Relaxed structures: Ru2GeSi

Superlattices of Ru2GeSi and Ni2GeSi were built with (010) interfaces. Each has n planes of Ru and then n of Ni, and n was varied. Each stands free: its atoms and lattice relaxed, so the two kinds of layer share one in-plane lattice. The two pure crystals are given unstrained, in the same structure.

NiRuGeSi (P1), 4 + 4 superlattice, relaxed in PBE (VASP):
16
Lattice="0.0862 -4.7317 -0.0162 -4.6829 0.0077 0.0034 0.0068 -0.0323 -9.5022" pbc="T T T"
Ru -4.162 -0.618 -8.817
Ge -0.371 -3.123 -8.689
Si -1.904 -0.692 -7.932
Ru -2.749 -2.974 -7.602
Ni -0.472 -4.124 -6.4
Ge -4.247 -1.532 -6.34
Si -2.623 -3.986 -5.462
Ni -1.825 -1.607 -5.292
Ge -0.35 -3.12 -4.087
Ni -4.084 -0.644 -4.14
Ni -2.742 -3.11 -3.171
Si -1.98 -0.819 -3.118
Ru -0.442 -4.176 -1.873
Ge -4.221 -1.715 -1.646
Si -2.682 -4.037 -0.851
Ru -1.864 -1.773 -0.701
